Relaxed structures: Cd3MnS4

In Cd3MnS4, one Cd atom in 12 (site 2 of 2) was replaced by Ga or In. All runs used one cell of 32 atoms, in which the atoms and the lattice relaxed.

Cd3MnS4 (I-42m), spin-polarized, relaxed in PBE (Quantum ESPRESSO):
{"group": "I-42m", "cell": {"a": 5.837, "c": 11.633}, "sites": [["Cd", "2b", 0, 0, 0.5], ["Cd", "4d", 0, 0.5, 0.25], ["Mn", "2a", 0, 0, 0], ["S", "8i", 0.2382, 0.2382, 0.8803]]}

Ga substituting for Cd (site 2 of 2) in Cd3MnS4 (I-42m), 1 in 12, spin-polarized, relaxed in PBE (Quantum ESPRESSO):
{"group": "I-4m2", "cell": {"a": 8.233, "c": 23.204}, "sites": [["Cd", "2b", 0, 0, 0.5], ["Cd", "2c", 0, 0.5, 0.25], ["Cd", "2d", 0, 0.5, 0.75], ["Cd", "16j", 0.2481, 0.2497, 0.1241], ["Ga", "2a", 0, 0, 0], ["Mn", "4e", 0, 0, 0.2515], ["Mn", "4f", 0, 0.5, 0.5013], ["S", "8i", 0, 0.2366, 0.1905], ["S", "8i", 0, 0.2398, 0.6888], ["S", "8i", 0, 0.2517, 0.9438], ["S", "8i", 0, 0.2631, 0.4408]]}

In substituting for Cd (site 2 of 2) in Cd3MnS4 (I-42m), 1 in 12, spin-polarized, relaxed in PBE (Quantum ESPRESSO):
{"group": "I-4m2", "cell": {"a": 8.288, "c": 23.245}, "sites": [["Cd", "2b", 0, 0, 0.5], ["Cd", "2c", 0, 0.5, 0.25], ["Cd", "2d", 0, 0.5, 0.75], ["Cd", "16j", 0.2468, 0.2492, 0.3744], ["In", "2a", 0, 0, 0], ["Mn", "4e", 0, 0, 0.2493], ["Mn", "4f", 0, 0.5, 0.5006], ["S", "8i", 0, 0.2373, 0.6907], ["S", "8i", 0, 0.2385, 0.1899], ["S", "8i", 0, 0.2624, 0.4407], ["S", "8i", 0, 0.266, 0.9394]]}
